FeNi4Cd3 (P4/mmm)

FeNi4Cd3 was derived from FeNi4Zn3 (P4/mmm) by replacing Zn by Cd.

How was it computed?
Structure relaxed by PBEsol in the program VASP. Relaxed separately: the machine-learned potential MACE-MPA-0, r2SCAN (VASP) and r2SCAN-L (VASP).

Computing times, on virtual CPUs of a shared AMD EPYC server
Method | k-points | One run
PBEsol (VASP) | 15×15×3 | not given
r2SCAN (VASP) | 15×15×3 | not given
r2SCAN-L (VASP) | 15×15×3 | not given
MACE-MPA-0 | n/a | under 1 s on 1 CPU
PBEsol+DMFT (w2dynamics) | 14×14×4 | 24 min on 8 CPUs
One run is the wall time to compute the 8-atom cell from scratch, at fixed geometry with those k-points, plus any analysis of its bands, orbitals and charges, which differs between methods. DMFT's k-points and times are for primitive cells, which can have fewer atoms, and one run covers its bands and all the iterations of its loop.

r2SCAN-L is an orbital-free form of r2SCAN, which takes the density's Laplacian in place of the kinetic energy density. The density of states is a broadened average over interpolated bands, and can be 20% or more from the value at the Fermi level itself. The spins were started parallel, and another order may lie lower.

Where are the atoms?
The crystal is tetragonal, P4/mmm (No. 123), with a = 2.882 Å, c = 13.174 Å. Its sites are Fe 1a (0, 0, 0); Ni 2h (1/2, 1/2, 0.0980), 2h (1/2, 1/2, 0.3680); Cd 1b (0, 0, 1/2), 2g (0, 0, 0.2355).

What is known of its stability?
At 0 K, MACE-MPA-0 finds it unstable, with imaginary vibration in a supercell of 32 atoms (down to 36i cm⁻¹). In PBEsol it is unstable against its elements.

What does the calculation predict?
Property | Method and value
Formation energy (eV/atom) | PBEsol gives 0.044, MACE-MPA-0 gives 0.051, r2SCAN gives 0.040, r2SCAN-L gives 0.046
Spin moment per atom (μB) | PBEsol gives 0.47, r2SCAN gives 0.53, r2SCAN-L gives 0.50
Volume per atom (Å³) | PBEsol gives 13.68, MACE-MPA-0 gives 14.51, r2SCAN gives 13.98, r2SCAN-L gives 14.20
Bulk modulus (GPa) | MACE-MPA-0 gives 117
Density of states at E_F (states/eV per atom) | PBEsol gives 0.64, r2SCAN gives 0.52, r2SCAN-L gives 0.59

It has no band gap in PBEsol, and the states at the Fermi level are mainly Ni d and Fe d. Dynamical mean-field theory (PBEsol+DMFT in w2dynamics; U = 6.6 eV and J = 0.82 eV on Fe d; U = 8.5 eV and J = 0.93 eV on Ni d) describes the paramagnet at 600 K. Such results depend on U and J. The paramagnet is a bad metal, in which d electrons of Fe scatter too strongly to form quasiparticles, so it has no mass enhancement. It has unscreened d moments of up to 2.5 μB.